Relaxed structures: MnFe6Pt

A uniaxial stress strained MnFe6Pt along [110]. Positive strain is tensile. Indices refer to the conventional cell of the ordered crystal (P4/mmm). On the tetragonal axes of the simpler crystal in which Mn and Pt aren't told apart, [110] is of the type <100>. The atoms and the rest of the lattice relaxed, so that the only stress is the imposed one.

MnFe6Pt (P4/mmm), spin-polarized, relaxed in PBEsol (VASP):
{"group": "P4/mmm", "cell": {"a": 4.037, "c": 5.748}, "sites": [["Fe", "1a", 0, 0, 0], ["Fe", "1c", 0.5, 0.5, 0], ["Fe", "4i", 0, 0.5, 0.2369], ["Mn", "1b", 0, 0, 0.5], ["Pt", "1d", 0.5, 0.5, 0.5]]}

MnFe6Pt (P4/mmm), -1% uniaxial strain along [110], spin-polarized, relaxed in PBEsol (VASP):
{"group": "Cmmm", "cell": {"a": 5.653, "b": 5.726, "c": 5.771}, "sites": [["Fe", "2a", 0, 0, 0], ["Fe", "2b", 0, 0.5, 0], ["Fe", "8m", 0.25, 0.25, 0.2367], ["Mn", "2d", 0, 0, 0.5], ["Pt", "2c", 0, 0.5, 0.5]]}

MnFe6Pt (P4/mmm), -0.5% uniaxial strain along [110], spin-polarized, relaxed in PBEsol (VASP):
{"group": "Cmmm", "cell": {"a": 5.681, "b": 5.718, "c": 5.759}, "sites": [["Fe", "2a", 0, 0, 0], ["Fe", "2b", 0, 0.5, 0], ["Fe", "8m", 0.25, 0.25, 0.2368], ["Mn", "2d", 0, 0, 0.5], ["Pt", "2c", 0, 0.5, 0.5]]}

MnFe6Pt (P4/mmm), +0.5% uniaxial strain along [110], spin-polarized, relaxed in PBEsol (VASP):
{"group": "Cmmm", "cell": {"a": 5.7, "b": 5.738, "c": 5.737}, "sites": [["Fe", "2a", 0, 0, 0], ["Fe", "2b", 0, 0.5, 0], ["Fe", "8m", 0.25, 0.25, 0.237], ["Mn", "2d", 0, 0, 0.5], ["Pt", "2c", 0, 0.5, 0.5]]}

MnFe6Pt (P4/mmm), +1% uniaxial strain along [110], spin-polarized, relaxed in PBEsol (VASP):
{"group": "Cmmm", "cell": {"a": 5.692, "b": 5.767, "c": 5.726}, "sites": [["Fe", "2a", 0, 0, 0], ["Fe", "2b", 0, 0.5, 0], ["Fe", "8m", 0.25, 0.25, 0.2371], ["Mn", "2d", 0, 0, 0.5], ["Pt", "2c", 0, 0.5, 0.5]]}

MnFe6Pt (P4/mmm), +1% uniaxial strain along [110], other dimensions held, spin-polarized, relaxed in PBEsol (VASP):
{"group": "Cmmm", "cell": {"a": 5.71, "b": 5.767, "c": 5.748}, "sites": [["Fe", "2a", 0, 0, 0], ["Fe", "2b", 0, 0.5, 0], ["Fe", "8m", 0.25, 0.25, 0.2371], ["Mn", "2d", 0, 0, 0.5], ["Pt", "2c", 0, 0.5, 0.5]]}
